Computed properties of Sr2SiO4 (P21/m)

The starting structure is a calculated one from the Alexandria database (agm003446091).

HSE06: hybrid DFT (our DFT code), gave the structure
r2SCAN: meta-GGA DFT (our DFT code), relaxed for itself
SevenNet-l3i5: machine-learned potential, relaxed for itself
r2SCAN+D3(BJ): meta-GGA DFT (VASP), at the HSE06 geometry

Computing times, on virtual CPUs of a shared AMD EPYC server
Method | k-points | One run
HSE06 (our DFT code) | 5×4×4 | 62 s on 2 CPUs
HSE06 (VASP) | 3×3×3 | not given
r2SCAN (our DFT code) | 5×4×4 | 68 s on 1 CPU
r2SCAN+D3(BJ) (VASP) | 5×4×4 | not given
SCAN+rVV10 (VASP) | 5×4×4 | not given
HISS (our DFT code) | 3×2×2 | 48 s on 1 CPU
SevenNet-l3i5 | n/a | under 1 s on 1 CPU
One run is the wall time to compute the 14-atom cell from scratch, at fixed geometry with those k-points, plus any analysis of its bands, orbitals and charges, which differs between methods. Semilocal runs correct the energies, forces and stresses of HSE06 (VASP) for a coarse k-mesh, and a single run's time leaves them out.

The crystal is monoclinic, P21/m (No. 11), with a = 5.559 Å, b = 5.739 Å, c = 6.923 Å, β = 108.8°. Its sites are O 2e (0.561, 1/4, 0.337), 2e (0.391, 3/4, 0.041), 4f (0.948, 0.025, 0.261); Si 2e (0.757, 1/4, 0.205); Sr 2e (0.188, 1/4, 0.027), 2e (0.294, 1/4, 0.570). Sr has 6 O at 2.46 to 2.73 Å; Si has 4 O at 1.63 to 1.64 Å.

At 0 K, PBEsol in our DFT code finds a vibration that is very soft or unstable.

Property | Method and value
Band gap (eV) | HSE06 gives 6.15, r2SCAN gives 5.26, r2SCAN+D3(BJ) gives 5.20
Formation energy (eV/atom) | HSE06 gives −3.059, r2SCAN gives −3.227, SevenNet-l3i5 gives −2.967
Volume per atom (Å³) | HSE06 gives 14.93, r2SCAN gives 14.80, SevenNet-l3i5 gives 15.36
Bulk modulus (GPa) | SevenNet-l3i5 gives 61
Harmonic-mean electron mass (m_e) | r2SCAN gives 0.463, r2SCAN+D3(BJ) gives 0.470
Shear modulus (GPa) | SevenNet-l3i5 gives 23
Debye temperature from elasticity (K) | SevenNet-l3i5 gives 315

In HSE06 the gap is nearly direct; the valence edge is mainly O p; the conduction edge is mainly O s and Sr s.

A sample of this composition has been made, with a cell that fits P21/c (Black et al., 2015).